Crystal record: YPtP (F-43m)

This crystal was modelled from YPtSb (F-43m) by replacing Sb by P.

VASP relaxed the cell in r2SCAN, with PBE PAW potentials (P, Y_sv, Pt), a 450 eV cutoff, Gaussian smearing of 0.02 eV. That geometry also served for the hybrid PBE0 (PySCF). A copy was also relaxed with PBEsol (VASP) and the machine-learned potential PET-OMAD-S.

Computing times, on virtual CPUs of a shared Intel Xeon server
Method | k-points | One run
r2SCAN (VASP) | 8×8×8 | not given
r2SCAN (GPAW) | 8×8×8 | 48 s on 2 CPUs
PBEsol (VASP) | 8×8×8 | not given
TASK (GPAW) | 8×8×8 | 63 s on 2 CPUs
PBE0 (PySCF) | 5×5×5 | not given
PET-OMAD-S | n/a | under 1 s on 1 CPU
One run is the wall time to compute the 3-atom cell from scratch, at fixed geometry with those k-points, plus any analysis of its bands, orbitals and charges, which differs between methods.

Spin-orbit coupling is left out of the properties listed below, though the crystal holds Pt. The formation energy's elemental references include orthorhombic P.

The crystal is cubic (F-43m). Its primitive cell in extended XYZ format, in Å:
3
Lattice="0 3.1401 3.1401 3.1401 0 3.1401 3.1401 3.1401 0" pbc="T T T"
Y 3.14 3.14 3.14
P 0 0 0
Pt 4.71 4.71 4.71

Property | Method and value
Band gap (eV) | r2SCAN gives 0.00, PBE0 gives 0.86, PBEsol gives 0.00
Formation energy (eV/atom) | r2SCAN gives −1.198, PBEsol gives −1.084, PET-OMAD-S gives −1.078
Volume per atom (Å³) | r2SCAN gives 20.64, PBEsol gives 20.10, PET-OMAD-S gives 20.14
Bulk modulus (GPa) | PBEsol gives 121
Shear modulus (GPa) | PBEsol gives 21
Debye temperature from elasticity (K) | PBEsol gives 195
Highest TO phonon at Γ (cm⁻¹) | PBEsol gives 226, PET-OMAD-S gives 224

It has no band gap in r2SCAN.

At 0 K, PBEsol finds no imaginary vibration at the zone centre, though PET-OMAD-S finds almost no stiffness against one strain.